Relaxed structures: PdNiGeSi

Biaxial strain was applied to PdNiGeSi in the (100) plane. Positive strain is tensile. Indices refer to the conventional cell of the ordered crystal (Pmn21). The atoms and the rest of the lattice relaxed, so that the only stress is the imposed one.

PdNiGeSi (Pmn21), -1% biaxial strain in the (100) plane, relaxed in PBE (VASP):
{"group": "Pmn2_1", "cell": {"a": 3.398, "b": 5.67, "c": 5.986}, "sites": [["Ge", "2a", 0, 0.441, 0.0733], ["Ni", "2a", 0, 0.2399, 0.6927], ["Pd", "2a", 0, 0.7759, 0.8147], ["Si", "2a", 0, 0.9226, 0.4193]]}

PdNiGeSi (Pmn21), -0.5% biaxial strain in the (100) plane, relaxed in PBE (VASP):
{"group": "Pmn2_1", "cell": {"a": 3.368, "b": 5.698, "c": 6.016}, "sites": [["Ge", "2a", 0, 0.4419, 0.0717], ["Ni", "2a", 0, 0.239, 0.6929], ["Pd", "2a", 0, 0.7762, 0.8145], ["Si", "2a", 0, 0.9225, 0.4209]]}

PdNiGeSi (Pmn21), +0.5% biaxial strain in the (100) plane, relaxed in PBE (VASP):
{"group": "Pmn2_1", "cell": {"a": 3.313, "b": 5.756, "c": 6.076}, "sites": [["Ge", "2a", 0, 0.4439, 0.0688], ["Ni", "2a", 0, 0.2375, 0.6935], ["Pd", "2a", 0, 0.7767, 0.8138], ["Si", "2a", 0, 0.9225, 0.4239]]}

PdNiGeSi (Pmn21), +1% biaxial strain in the (100) plane, relaxed in PBE (VASP):
{"group": "Pmn2_1", "cell": {"a": 3.285, "b": 5.784, "c": 6.107}, "sites": [["Ge", "2a", 0, 0.4449, 0.0675], ["Ni", "2a", 0, 0.2367, 0.6939], ["Pd", "2a", 0, 0.7769, 0.8134], ["Si", "2a", 0, 0.9225, 0.4253]]}

PdNiGeSi (Pmn21), +1% biaxial strain in the (100) plane, other dimensions held, relaxed in PBE (VASP):
{"group": "Pmn2_1", "cell": {"a": 3.341, "b": 5.784, "c": 6.107}, "sites": [["Ge", "2a", 0, 0.4444, 0.0692], ["Ni", "2a", 0, 0.2361, 0.6942], ["Pd", "2a", 0, 0.7761, 0.8131], ["Si", "2a", 0, 0.9238, 0.4235]]}
